Magnetic moments of Gd2OsSi3 (P63/mmc)

The starting structure is that of Nd2RhSi3 (P63/mmc), with Nd replaced by Gd, and Rh replaced by Os.

Method
VASP relaxed the atoms and the lattice in PBE+U, with PBE PAW potentials (Si, Gd, Os), a 520 eV cutoff, Gaussian smearing of 0.1 eV, U = 6 eV on Gd f and 4×4×4 k-points along the computed cell's own vectors. The spins are collinear and spin–orbit coupling is left out, so no moment has an orbital part. An atom's moment is the part within a sphere round it, so the atoms' moments needn't add up to the cell's. In a test, a search of spin orders like the one below ended with antiparallel spins for three in four known antiferromagnets, and with parallel ones for seven in eight ferromagnets.

Computing times, on virtual CPUs of a shared Intel Xeon server
Method | k-points | Work | Runs | Total CPU time
PBE+U (VASP) | 4×4×4 | 1 cell of 24 atoms, relaxed | 8 | 57 h
A total includes any relaxation, mostly from another method's geometry, and further runs for band edges, spin states, other properties or references, whose cells and meshes can differ.

The PBE+U formation energy is against the pure elements, each relaxed by the same method, and has no fitted corrections. In a test on known compounds, such values lay typically 0.05 eV per atom from measured enthalpies, and over 0.18 in one case of ten. It doesn't show whether the crystal is stable against other compounds.

Structure
The crystal is hexagonal (P63/mmc). Its 24-atom cell in JSON:
{"lattice_angstrom": [[8.2552, 0.0, 0.0], [-4.1276, 7.1493, 0.0], [0.0, 0.0, 8.0038]], "species": ["Si", "Si", "Si", "Si", "Si", "Si", "Si", "Si", "Si", "Si", "Si", "Si", "Gd", "Gd", "Gd", "Gd", "Gd", "Gd", "Gd", "Gd", "Os", "Os", "Os", "Os"], "fractional": [[0.8325, 0.665, 0.996], [0.335, 0.1675, 0.996], [0.8325, 0.1675, 0.996], [0.1675, 0.335, 0.004], [0.665, 0.8325, 0.004], [0.1675, 0.8325, 0.004], [0.1675, 0.335, 0.496], [0.665, 0.8325, 0.496], [0.1675, 0.8325, 0.496], [0.8325, 0.665, 0.504], [0.335, 0.1675, 0.504], [0.8325, 0.1675, 0.504], [0.0, 0.0, 0.75], [0.0, 0.0, 0.25], [0.4911, 0.9821, 0.75], [0.0179, 0.5089, 0.75], [0.4911, 0.5089, 0.75], [0.5089, 0.0179, 0.25], [0.9821, 0.4911, 0.25], [0.5089, 0.4911, 0.25], [0.6667, 0.3333, 0.9677], [0.3333, 0.6667, 0.0323], [0.3333, 0.6667, 0.4677], [0.6667, 0.3333, 0.5323]]}

Spin moments in μB, in the same order of atoms:
PBE+U: 0.00 0.00 0.00 0.00 0.00 0.00 0.00 0.00 0.00 0.00 0.00 0.00 6.93 −6.93 6.89 −6.89 −6.89 −6.89 6.89 6.89 −0.01 0.01 0.01 −0.01

Results
Net spin moment of the 24-atom cell: PBE+U gives 0.00 μB
Formation energy: PBE+U gives −0.645 eV/atom
Volume: PBE+U gives 19.68 Å³ per atom

In PBE+U the state given has antiparallel spins that cancel, and no gap or one of under 0.1 eV. Its spins started with sizes of 7 μB on Gd. The crystal was first relaxed from a start with parallel spins, and two other patterns of signs were then tried at that geometry. The lower lay 5 meV per atom of Gd below the first state, so it was relaxed in its turn and is the one given. The first had parallel spins, with a net moment of 56.86 μB for this cell. So small a difference leaves the true order open. The relaxation kept the symmetry of the atoms and their starting spins. Any distortions of under 0.02 Å were then averaged out.